Monoclinic ScGaY2N4 from first principles

ScGaY2N4 was derived from InGaAl2N4 (Pm; itself made from GaAlN2 by substitution) by replacing In by Sc, then replacing Al by Y.

How was it computed?
The geometry is from r2SCAN (our DFT code, 500 eV cutoff) under symmetry constraints. Single-point runs followed with the hybrid HSEsol (VASP). Values from PBEsol (our DFT code) and LDA (VASP) follow a separate relaxation.

Computing times, on virtual CPUs of a shared Intel Xeon (Granite Rapids) server
Method | k-points | One run
r2SCAN (our DFT code) | 5×8×5 | 2.4 min on 1 CPU
PBEsol (our DFT code) | 5×8×5 | 82 s on 1 CPU
LDA (VASP) | 5×8×5 | not given
r2SCAN+D3(BJ) (our DFT code) | 5×8×5 | 58 s on 1 CPU
HSEsol (VASP) | 3×4×3 | not given
One run is the wall time to compute the 8-atom cell from scratch, at fixed geometry with those k-points, plus any analysis of its bands, orbitals and charges, which differs between methods.

Where are the atoms?
The crystal is monoclinic, Pm (No. 6), with a = 5.146 Å, b = 3.685 Å, c = 6.444 Å, β = 90.1°. Its sites are N 1b (0.868, 1/2, 0.834), 1a (0.424, 0, 0.991), 1a (0.887, 0, 0.333), 1b (0.427, 1/2, 0.510); Y 1a (0.968, 0, 0.996), 1b (0.971, 1/2, 0.507); Ga 1b (0.495, 1/2, 0.827); Sc 1a (0.486, 0, 0.335). Y has 4 N at 2.17 to 2.35 Å; Sc has 4 N at 2.07 to 2.24 Å; Ga has 4 N at 1.92 to 2.16 Å.

What does the calculation predict?
Property | r2SCAN | HSEsol | PBEsol | LDA
Band gap (eV) | 2.01 | 2.66 | 1.55 | 1.57
Formation energy (eV/atom) | −1.413 | n/a | −1.298 | −1.519
Volume per atom (Å³) | 15.28 | n/a | 14.95 | 14.56
Mean static permittivity | 15.0 | n/a | 15.5 | n/a
Bulk modulus (GPa) | n/a | n/a | 124 | n/a
Harmonic-mean electron mass (m_e) | 0.393 | n/a | 0.400 | 0.422
Harmonic-mean hole mass (m_e) | n/a | n/a | 1.04 | 0.92
Mean electronic permittivity | 6.31 | n/a | 7.05 | n/a

In r2SCAN the gap is nearly direct; the valence edge is mainly N p.

What is known of its stability?
At 0 K, r2SCAN finds no imaginary vibration at the zone centre.